Relaxed structures: La2NCl3

One point defect at a time was put into La2NCl3: Cl-on-N antisite; N interstitial; Cl interstitial. The perfect cell has 24 atoms. Its lattice was held, and the atoms relaxed.

La2NCl3 (Ibam), relaxed in PBEsol (VASP):
{"group": "Ibam", "cell": {"a": 6.821, "b": 13.692, "c": 6.069}, "sites": [["Cl", "4a", 0, 0, 0.25], ["Cl", "8j", 0.1918, 0.3042, 0], ["La", "8j", 0.1785, 0.4053, 0.5], ["N", "4b", 0, 0.5, 0.25]]}

A neutral Cl-on-N antisite in La2NCl3 (Ibam), 24-atom cell, relaxed in PBEsol (VASP):
24
Lattice="-3.4104 6.846 -3.0345 -3.4104 -6.846 -3.0345 -6.8208 0 6.0689" pbc="T T T"
Cl -6.821 0.198 -4.552
Cl -4.572 -4.113 -3.343
La -5.425 -1.386 -2.722
Cl -5.66 2.733 -2.726
La -8.273 1.424 -2.477
Cl -10.231 -0.458 -1.517
Cl -3.41 0.25 -1.517
N -6.768 -0.001 -1.449
La -1.396 -1.386 -0.312
Cl -8.97 -4.212 -0.133
Cl -5.191 -2.556 -0.117
La -7.932 -1.446 0.06
La -5.551 1.3 0.104
Cl -8.082 2.634 0.133
Cl -4.505 4.134 0.126
N -6.821 -0.059 1.517
Cl -10.31 0.044 1.466
Cl -3.332 0.044 1.568
La -8.779 -5.422 2.477
La -8.09 1.3 2.93
Cl -9.136 4.134 2.909
La -5.71 -1.446 2.974
Cl -8.451 -2.556 3.152
N -6.874 -0.001 4.483

A neutral N interstitial in La2NCl3 (Ibam), 24-atom cell, spin-polarized, relaxed in PBEsol (VASP):
25
Lattice="-3.4104 6.846 -3.0345 -3.4104 -6.846 -3.0345 -6.8208 0 6.0689" pbc="T T T"
N -6.787 -0.121 -4.348
Cl -4.44 -3.807 -3.647
Cl -5.576 2.627 -3.069
La -4.625 5.499 -3.12
La -5.527 -1.287 -2.809
La -8.102 1.251 -2.734
N -4.19 -6.112 -1.915
Cl -10.237 -0.152 -1.402
Cl -3.342 0.133 -1.429
N -6.771 -0.05 -1.311
Cl -5.474 -2.755 -0.108
Cl -8.071 2.629 -0.061
Cl -8.757 -4.286 0.002
Cl -4.618 4.128 0.029
La -8.014 -1.354 0.137
La -5.538 1.252 0.148
Cl -3.445 -0.214 1.602
Cl -10.244 0.036 1.589
N -6.799 -0.048 1.592
Cl -9.037 4.06 2.681
La -9.042 -5.49 2.956
Cl -8.12 -2.68 3.025
La -8.006 1.295 3.036
La -5.567 -1.365 3.091
N -6.779 -0.033 4.548

A neutral Cl interstitial in La2NCl3 (Ibam), 24-atom cell, spin-polarized, relaxed in PBEsol (VASP):
25
Lattice="-3.4104 6.846 -3.0345 -3.4104 -6.846 -3.0345 -6.8208 0 6.0689" pbc="T T T"
N -6.596 0.308 -4.734
Cl -4.484 -3.961 -3.532
La -5.241 -1.04 -3.3
La -7.83 1.573 -3.108
Cl -5.305 2.895 -2.891
Cl -10.01 -0.236 -1.702
N -6.576 0.203 -1.707
Cl -3.188 0.434 -1.703
Cl -4.785 -2.254 -0.669
Cl -8.96 -3.96 -0.431
La -7.667 -1.308 -0.276
La -1.131 -1.037 -0.106
La -5.305 1.466 -0.129
Cl -4.283 4.35 -0.127
Cl -7.627 2.906 0.093
Cl -9.986 0.28 1.234
Cl -6.587 -3.647 1.341
N -6.598 0.022 1.331
Cl -3.208 0.277 1.431
La -8.772 -5.276 2.731
La -7.89 1.468 2.796
Cl -8.909 4.353 2.812
La -5.531 -1.306 2.941
Cl -8.415 -2.258 3.333
N -6.622 0.199 4.372
